Relaxed structures: Mg3ZnS4

Superlattices of Mg3ZnS4 and Mg3ZnSe4 were built with (110) interfaces. Each has n planes of S and then n of Se, and n was varied. Each stands free: its atoms and lattice relaxed, so the two kinds of layer share one in-plane lattice. The two pure crystals are given unstrained, in the same structure.

Mg3ZnS4 (P-43m), relaxed in HSE06 (VASP):
{"group": "P-43m", "cell": {"a": 5.599}, "sites": [["Mg", "3d", 0, 0, 0.5], ["S", "4e", 0.2554, 0.2554, 0.2554], ["Zn", "1b", 0.5, 0.5, 0.5]]}

Mg3ZnS4 (P-43m), relaxed in PBEsol+D3 (GPAW):
{"group": "P-43m", "cell": {"a": 5.535}, "sites": [["Mg", "3d", 0, 0, 0.5], ["S", "4e", 0.2571, 0.2571, 0.2571], ["Zn", "1b", 0.5, 0.5, 0.5]]}

Mg3ZnS4 (P-43m), relaxed in vdW-DF2 (VASP):
{"group": "P-43m", "cell": {"a": 5.692}, "sites": [["Mg", "3d", 0, 0, 0.5], ["S", "4e", 0.2526, 0.2526, 0.2526], ["Zn", "1b", 0.5, 0.5, 0.5]]}

Mg3ZnSe2S2 (Cmm2), 1 + 1 superlattice, relaxed in HSE06 (VASP):
{"group": "Cmm2", "cell": {"a": 8.103, "b": 8.136, "c": 5.736}, "sites": [["Mg", "2b", 0, 0.5, 0.513], ["Mg", "4c", 0.25, 0.25, 0.9864], ["S", "4d", 0.2442, 0, 0.7453], ["Se", "4e", 0, 0.245, 0.2562], ["Zn", "2a", 0, 0, 0.5113]]}

Mg3ZnSe2S2 (Cmm2), 1 + 1 superlattice, relaxed in PBEsol (VASP):
{"group": "Cmm2", "cell": {"a": 8.068, "b": 8.113, "c": 5.712}, "sites": [["Mg", "2b", 0, 0.5, 0.5127], ["Mg", "4c", 0.25, 0.25, 0.9858], ["S", "4d", 0.2424, 0, 0.7436], ["Se", "4e", 0, 0.2432, 0.258], ["Zn", "2a", 0, 0, 0.5125]]}

Mg3ZnSe2S2 (Cmm2), 1 + 1 superlattice, relaxed in r2SCAN (VASP):
{"group": "Cmm2", "cell": {"a": 8.088, "b": 8.122, "c": 5.723}, "sites": [["Mg", "2b", 0, 0.5, 0.5127], ["Mg", "4c", 0.25, 0.25, 0.9864], ["S", "4d", 0.2435, 0, 0.7446], ["Se", "4e", 0, 0.2443, 0.2568], ["Zn", "2a", 0, 0, 0.5117]]}

Mg3ZnSe2S2 (Cmm2), 1 + 1 superlattice, relaxed in PBEsol+D3 (GPAW):
{"group": "Cmm2", "cell": {"a": 8.001, "b": 8.051, "c": 5.655}, "sites": [["Mg", "2b", 0, 0.5, 0.5126], ["Mg", "4c", 0.25, 0.25, 0.9858], ["S", "4d", 0.2425, 0, 0.7438], ["Se", "4e", 0, 0.2433, 0.258], ["Zn", "2a", 0, 0, 0.5121]]}

Mg3ZnSe2S2 (Cmm2), 1 + 1 superlattice, relaxed in vdW-DF2 (VASP):
{"group": "Cmm2", "cell": {"a": 8.275, "b": 8.287, "c": 5.853}, "sites": [["Mg", "2b", 0, 0.5, 0.5154], ["Mg", "4c", 0.25, 0.25, 0.9858], ["S", "4d", 0.2471, 0, 0.7484], ["Se", "4e", 0, 0.2482, 0.2534], ["Zn", "2a", 0, 0, 0.5095]]}

Mg3ZnSe2S2 (Pm), 2 + 2 superlattice, relaxed in HSE06 (VASP):
{"group": "Pm", "cell": {"a": 5.728, "b": 8.114, "c": 8.13, "beta": 90.01}, "sites": [["Mg", "1a", 0.4878, 0, 0.7592], ["Mg", "1b", 0.5114, 0.5, 0.2405], ["Mg", "2c", 0.0124, 0.2496, 0.0089], ["Mg", "2c", 0.9869, 0.2496, 0.4913], ["S", "1a", 0.2557, 0, 0.0111], ["S", "1b", 0.2546, 0.5, 0.9996], ["S", "2c", 0.7441, 0.2443, 0.244], ["Se", "1a", 0.2568, 0, 0.4897], ["Se", "1b", 0.256, 0.5, 0.5], ["Se", "2c", 0.7457, 0.2552, 0.7557], ["Zn", "1a", 0.5109, 0, 0.2418], ["Zn", "1b", 0.4885, 0.5, 0.7583]]}

Mg3ZnSe2S2 (Pm), 2 + 2 superlattice, relaxed in PBEsol (VASP):
{"group": "Pm", "cell": {"a": 5.703, "b": 8.086, "c": 8.103, "beta": 90.02}, "sites": [["Mg", "1a", 0.4873, 0, 0.7592], ["Mg", "1b", 0.5119, 0.5, 0.2404], ["Mg", "2c", 0.0129, 0.2493, 0.0092], ["Mg", "2c", 0.9863, 0.2493, 0.4911], ["S", "1a", 0.2576, 0, 0.013], ["S", "1b", 0.2558, 0.5, 0.9982], ["S", "2c", 0.7421, 0.2425, 0.2436], ["Se", "1a", 0.2591, 0, 0.4876], ["Se", "1b", 0.2577, 0.5, 0.5016], ["Se", "2c", 0.7443, 0.2568, 0.756], ["Zn", "1a", 0.512, 0, 0.2411], ["Zn", "1b", 0.4875, 0.5, 0.759]]}

Mg3ZnSe2S2 (Pm), 2 + 2 superlattice, relaxed in r2SCAN (VASP):
{"group": "Pm", "cell": {"a": 5.716, "b": 8.102, "c": 8.115, "beta": 90.01}, "sites": [["Mg", "1a", 0.4875, 0, 0.7579], ["Mg", "1b", 0.5111, 0.5, 0.2418], ["Mg", "2c", 0.0122, 0.2495, 0.0089], ["Mg", "2c", 0.9871, 0.2495, 0.4914], ["S", "1a", 0.2561, 0, 0.0107], ["S", "1b", 0.2548, 0.5, 0.0001], ["S", "2c", 0.7434, 0.2437, 0.244], ["Se", "1a", 0.2578, 0, 0.4876], ["Se", "1b", 0.2567, 0.5, 0.502], ["Se", "2c", 0.7451, 0.2556, 0.7558], ["Zn", "1a", 0.5118, 0, 0.2394], ["Zn", "1b", 0.4887, 0.5, 0.7605]]}

Mg3ZnSe2S2 (Pm), 2 + 2 superlattice, relaxed in vdW-DF2 (VASP):
{"group": "Pm", "cell": {"a": 5.843, "b": 8.277, "c": 8.295, "beta": 90.0}, "sites": [["Mg", "1a", 0.4881, 0, 0.2399], ["Mg", "1b", 0.5128, 0.5, 0.7602], ["Mg", "2c", 0.0137, 0.25, 0.4902], ["Mg", "2c", 0.9871, 0.2501, 0.0096], ["S", "1a", 0.7479, 0, 0.0031], ["S", "1b", 0.7477, 0.5, 0.0085], ["S", "2c", 0.2529, 0.2527, 0.2437], ["Se", "1a", 0.7464, 0, 0.4972], ["Se", "1b", 0.7465, 0.5, 0.4922], ["Se", "2c", 0.2513, 0.2478, 0.7557], ["Zn", "1a", 0.5106, 0, 0.7589], ["Zn", "1b", 0.49, 0.5, 0.2416]]}

Mg3ZnSe4 (P-43m), relaxed in HSE06 (VASP):
{"group": "P-43m", "cell": {"a": 5.884}, "sites": [["Mg", "3d", 0, 0, 0.5], ["Se", "4e", 0.2556, 0.2556, 0.2556], ["Zn", "1b", 0.5, 0.5, 0.5]]}

Mg3ZnSe4 (P-43m), relaxed in PBEsol+D3 (GPAW):
{"group": "P-43m", "cell": {"a": 5.805}, "sites": [["Mg", "3d", 0, 0, 0.5], ["Se", "4e", 0.2572, 0.2572, 0.2572], ["Zn", "1b", 0.5, 0.5, 0.5]]}

Mg3ZnSe4 (P-43m), relaxed in vdW-DF2 (VASP):
{"group": "P-43m", "cell": {"a": 6.019}, "sites": [["Mg", "3d", 0, 0, 0.5], ["Se", "4e", 0.2526, 0.2526, 0.2526], ["Zn", "1b", 0.5, 0.5, 0.5]]}
